Computed properties of WTaNb2C4 (P4/mmm)

WTaNb2C4 was built from HfTaNb2C4 (P4/mmm; itself made from NbC by substitution) by replacing Hf by W.

The geometry is from PBEsol (420 eV cutoff) under symmetry constraints. Values from the machine-learned potential MACE-MPA-0 follow a separate relaxation.

Computing times, on virtual CPUs of a shared Intel Xeon (Granite Rapids) server
Method | k-points | One run
PBEsol | 8×8×8 | 37 s on 1 CPU
r2SCAN | 8×8×8 | 36 s on 1 CPU
MACE-MPA-0 | n/a | under 1 s on 1 CPU
One run is the wall time to compute the 8-atom cell from scratch, at fixed geometry with those k-points, plus any analysis of its bands, orbitals and charges, which differs between methods.

The density of states is a broadened average over interpolated bands, and can be 20% or more from the value at the Fermi level itself. The orbitals' densities at the program's own Fermi level add up to more than the PBEsol density of states. Two such values in three are over 10% too low, and some by half. PBEsol: This metal's shear constants change too much with the k-mesh or smearing to give. The formation energy's elemental references include diamond-cubic C.

data_WTaNb2C4
_symmetry_space_group_name_H-M 'P4/mmm'
_symmetry_Int_Tables_number 123
_cell_length_a 4.419
_cell_length_b 4.419
_cell_length_c 4.418
_cell_angle_alpha 90
_cell_angle_beta 90
_cell_angle_gamma 90
loop_
_atom_site_label
_atom_site_fract_x
_atom_site_fract_y
_atom_site_fract_z
C1 0 0.5 0.5
C2 0.5 0.5 0
C3 0 0 0
Nb1 0 0.5 0
W1 0 0 0.5
Ta1 0.5 0.5 0.5

At 0 K, r2SCAN in a DFT program finds no imaginary vibration at the zone centre, though MACE-MPA-0 finds a vibration that is very soft or unstable.

Property | PBEsol | MACE-MPA-0
Formation energy (eV/atom) | −0.438 | −0.379
Volume per atom (Å³) | 10.78 | 11.12
Bulk modulus (GPa) | 344 | 369
Density of states at E_F (states/eV per atom) | 0.37 | n/a
Highest phonon at Γ (cm⁻¹) | 620 | 516

It has no band gap in PBEsol, and the states at the Fermi level are mainly Nb d, C p and W d.